Relaxed structures: Zn4SSe3

Hydrostatic pressure was applied to Zn4SSe3. The atoms and the lattice relaxed at each pressure.

Zn4SSe3 (Pmm2), at 2 GPa, relaxed in rev-vdW-DF2 (VASP):
{"group": "Pmm2", "cell": {"a": 3.574, "b": 3.604, "c": 12.173}, "sites": [["S", "1b", 0, 0.5, 0.1317], ["Se", "1a", 0, 0, 0.8809], ["Se", "1c", 0.5, 0, 0.3707], ["Se", "1d", 0.5, 0.5, 0.6248], ["Zn", "1a", 0, 0, 0.6718], ["Zn", "1b", 0, 0.5, 0.3266], ["Zn", "1c", 0.5, 0, 0.1598], ["Zn", "1d", 0.5, 0.5, 0.8337]]}

Zn4SSe3 (Pmm2), at 4 GPa, relaxed in rev-vdW-DF2 (VASP):
{"group": "Pmm2", "cell": {"a": 3.54, "b": 3.583, "c": 11.898}, "sites": [["S", "1b", 0, 0.5, 0.1297], ["Se", "1a", 0, 0, 0.8837], ["Se", "1c", 0.5, 0, 0.3727], ["Se", "1d", 0.5, 0.5, 0.6225], ["Zn", "1a", 0, 0, 0.6704], ["Zn", "1b", 0, 0.5, 0.3284], ["Zn", "1c", 0.5, 0, 0.1569], ["Zn", "1d", 0.5, 0.5, 0.8357]]}

Zn4SSe3 (Pmm2), at 6 GPa, relaxed in rev-vdW-DF2 (VASP):
{"group": "Pmm2", "cell": {"a": 3.51, "b": 3.564, "c": 11.697}, "sites": [["S", "1b", 0, 0.5, 0.1284], ["Se", "1a", 0, 0, 0.8857], ["Se", "1c", 0.5, 0, 0.3743], ["Se", "1d", 0.5, 0.5, 0.6207], ["Zn", "1a", 0, 0, 0.6694], ["Zn", "1b", 0, 0.5, 0.3297], ["Zn", "1c", 0.5, 0, 0.1551], ["Zn", "1d", 0.5, 0.5, 0.8367]]}
